Relaxed structures: ZnSiAs2

In ZnSiAs2, one As atom in 16 was replaced by Br or Bi. All runs used one cell of 32 atoms, in which the atoms and the lattice relaxed.

Br substituting for As in ZnSiAs2 (I-42d), 1 in 16, relaxed in r2SCAN (VASP):
32
Lattice="5.6645 -5.5455 -0.1077 -5.6722 -5.5533 0.1063 5.8767 0.0026 -11.2293" pbc="T T T"
Zn 5.918 -0.066 -11.174
As 4.671 -4.176 -10.04
As 7.438 -7.008 -9.9
As 4.382 -9.782 -9.806
As 1.869 -6.881 -9.775
Zn 5.678 -8.106 -8.621
Si 3.145 -5.231 -8.579
Zn 5.954 -2.692 -8.564
Si 8.648 -5.539 -8.495
As 4.348 -6.779 -7.118
As 7.226 -4.227 -7.116
As 4.345 -1.4 -7.06
Br 1.166 -4.396 -6.583
Zn 2.9 -8.209 -5.7
Si 5.788 -5.546 -5.739
Zn 2.987 -2.641 -5.463
Si -0.275 -5.639 -5.272
As 4.416 -4.226 -4.307
As 1.313 -6.98 -4.173
As 1.361 -1.398 -4.172
As -1.515 -4.121 -4.005
Zn 2.908 -5.59 -2.932
Si 0.02 -8.377 -2.761
Si 0.027 -2.805 -2.773
Zn -2.899 -5.578 -2.601
As 4.295 -6.998 -1.506
As 1.55 -4.122 -1.54
As -1.376 -7.051 -1.37
As 1.396 -9.665 -1.334
Zn 0.196 -5.608 -0.166
Si -2.806 -8.349 0.036
Si -2.712 -2.817 0.014

Br substituting for As in ZnSiAs2 (I-42d), 1 in 16, relaxed in PBEsol (VASP):
32
Lattice="5.6596 -5.5127 -0.1017 -5.6691 -5.5227 0.1176 5.8783 0.0211 -11.2046" pbc="T T T"
Si 3.075 -8.256 -11.133
Zn 0.248 -5.567 -11.022
As 4.712 -4.123 -10.013
As 7.424 -6.967 -9.866
As 4.385 -9.71 -9.765
As 1.875 -6.785 -9.708
Zn 5.697 -8.071 -8.562
Si 8.638 -5.49 -8.468
Si 3.187 -5.142 -8.523
Zn 5.959 -2.628 -8.529
As 4.346 -6.738 -7.091
As 7.218 -4.17 -7.091
As 4.33 -1.405 -7.049
Br 1.214 -4.441 -6.647
Zn 2.888 -8.13 -5.664
Si 5.796 -5.509 -5.714
Zn 2.963 -2.669 -5.499
Si -0.299 -5.592 -5.255
As 4.403 -4.2 -4.298
As 1.377 -1.415 -4.176
As 1.308 -6.916 -4.149
As -1.548 -4.076 -3.984
Zn 2.905 -5.539 -2.915
Si 0.02 -2.785 -2.758
Si 0.013 -8.321 -2.744
Zn -2.907 -5.557 -2.595
As 4.286 -6.936 -1.489
As 1.551 -4.093 -1.514
As -1.38 -6.989 -1.353
As 1.384 -9.626 -1.317
Zn 0.21 -5.592 -0.161
Si -2.707 -2.809 0.017

Bi substituting for As in ZnSiAs2 (I-42d), 1 in 16, relaxed in r2SCAN (VASP):
32
Lattice="5.6593 -5.6453 -0.0097 -5.6593 -5.6453 0.0097 5.6782 0 -11.0029" pbc="T T T"
Si 2.872 -2.831 -10.987
Zn 5.679 -0.035 -10.979
As 4.156 -9.902 -9.661
As 7.194 -7.02 -9.68
As 4.252 -4.248 -9.673
As 1.533 -7.101 -9.648
Zn 5.544 -8.328 -8.431
Si 2.919 -5.693 -8.342
Zn 5.683 -2.822 -8.254
Si 8.498 -5.641 -8.248
As 4.254 -6.985 -6.882
As 7.086 -4.309 -6.883
Bi 1.427 -4.158 -6.873
As 4.259 -1.34 -6.874
Zn 2.83 -8.467 -5.502
Si 5.674 -5.641 -5.518
Si -0.066 -5.693 -5.404
Zn 2.968 -2.683 -5.325
As 1.321 -7.101 -4.098
As 4.356 -4.257 -4.095
As -1.399 -4.248 -4.074
As 1.318 -1.375 -4.076
Zn 2.834 -5.68 -2.777
Si -0.019 -2.831 -2.759
Si 0.028 -8.513 -2.703
Zn -2.851 -5.643 -2.669
As -1.412 -7.17 -1.372
As 4.247 -7.142 -1.381
As 1.419 -4.174 -1.449
As 1.415 -9.819 -1.304
Zn 0.026 -5.643 -0.075
Si 2.807 -2.867 -0.05

Bi substituting for As in ZnSiAs2 (I-42d), 1 in 16, relaxed in PBEsol (VASP):
32
Lattice="5.6484 -5.6342 -0.0095 -5.6484 -5.6342 0.0095 5.667 0 -10.9932" pbc="T T T"
Si 2.868 -2.826 -10.975
Zn 5.669 -0.039 -10.968
As 4.161 -9.886 -9.654
As 7.169 -7.004 -9.672
As 4.257 -4.242 -9.662
As 1.517 -7.089 -9.637
Zn 5.527 -8.307 -8.428
Si 2.909 -5.679 -8.331
Si 8.483 -5.63 -8.239
Zn 5.672 -2.82 -8.248
As 4.241 -6.984 -6.874
As 7.072 -4.287 -6.877
Bi 1.424 -4.131 -6.867
As 4.255 -1.35 -6.87
Zn 2.824 -8.454 -5.496
Si 5.662 -5.63 -5.515
Si -0.061 -5.679 -5.404
Zn 2.968 -2.672 -5.315
As 1.33 -7.089 -4.097
As 4.335 -4.252 -4.089
As -1.409 -4.242 -4.072
As 1.327 -1.37 -4.072
Zn 2.827 -5.674 -2.776
Si -0.02 -2.826 -2.759
Si 0.027 -8.497 -2.7
Zn -2.846 -5.629 -2.666
As 1.417 -4.178 -1.452
As -1.41 -7.141 -1.371
As 4.239 -7.116 -1.38
As 1.411 -9.812 -1.299
Zn 0.027 -5.629 -0.075
Si 2.802 -2.863 -0.05
